Crystal record: Fe4Pt3Mn (Pmmm)

This crystal was modelled from Fe4Pt3Pd (Pmmm) by replacing Pd by Mn.

We optimised the atoms and lattice with plane-wave r2SCAN in our DFT code, keeping the symmetry. For comparison we relaxed it with PBEsol (our DFT code) and the machine-learned potential MACE-MPA-0.

Computing times, on virtual CPUs of a shared AMD EPYC server
Method | k-points | One run
r2SCAN (our DFT code) | 10×9×5 | 2.7 min on 1 CPU
PBEsol (our DFT code) | 10×9×5 | 85 s on 1 CPU
v2-sregTM (VASP) | 10×9×5 | not given
r2SCAN+rVV10 (VASP) | 10×9×5 | not given
r2SCAN+SOC (VASP) | 10×9×5 | not given
MACE-MPA-0 | n/a | under 1 s on 1 CPU
PBEsol+DMFT (w2dynamics) | 10×10×4 | not given
One run is the wall time to compute the 8-atom cell from scratch, at fixed geometry with those k-points, plus any analysis of its bands, orbitals and charges, which differs between methods. DMFT's k-points and times are for primitive cells, which can have fewer atoms, and one run covers its bands and all the iterations of its loop.

r2SCAN tends to overstate a metal's moments. The formation energy's elemental references include antiferromagnetic fcc Mn. The density of states is a broadened average over interpolated bands, and can be 20% or more from the value at the Fermi level itself. Bulk Fe4Pt3Mn was computed with parallel spins. At its relaxed geometry under PBEsol, the lower of two antiparallel starts ends within 15 meV per magnetic atom, so the true order is left open. That test may not hold for r2SCAN, which finds much larger moments.

The crystal is orthorhombic (Pmmm). Its primitive cell in extended XYZ format, in Å:
8
Lattice="3.806 0 0 0 3.8048 0 0 0 7.659" pbc="T T T"
Fe 0 0 0
Fe 0 0 3.829
Fe 0 1.902 1.954
Fe 0 1.902 5.705
Mn 1.903 1.902 0
Pt 1.903 1.902 3.829
Pt 1.903 0 1.859
Pt 1.903 0 5.8

Formation energy (eV/atom): r2SCAN gives −0.274, PBEsol gives −0.072, MACE-MPA-0 gives −0.164
Spin moment per atom (μB): r2SCAN gives 2.17, PBEsol gives 1.88
Volume per atom (Å³): r2SCAN gives 13.86, PBEsol gives 13.12, MACE-MPA-0 gives 13.70
Bulk modulus (GPa): r2SCAN gives 185, PBEsol gives 178, MACE-MPA-0 gives 171
Density of states at E_F (states/eV per atom): r2SCAN gives 0.57, PBEsol gives 1.00
Shear modulus (GPa): r2SCAN gives 61, PBEsol gives 73, MACE-MPA-0 gives 78

It has no band gap in r2SCAN. Dynamical mean-field theory (PBEsol+DMFT in w2dynamics; U = 6.6 eV and J = 0.82 eV on Fe d; U = 6 eV and J = 0.76 eV on Mn d) describes the paramagnet at 600 K. Such results depend on U and J. The paramagnet is a bad metal, in which d electrons of Fe and Mn scatter too strongly to form quasiparticles, so it has no mass enhancement. It has unscreened d moments of up to 3.6 μB.

At 0 K, PBEsol finds no imaginary vibration at the zone centre.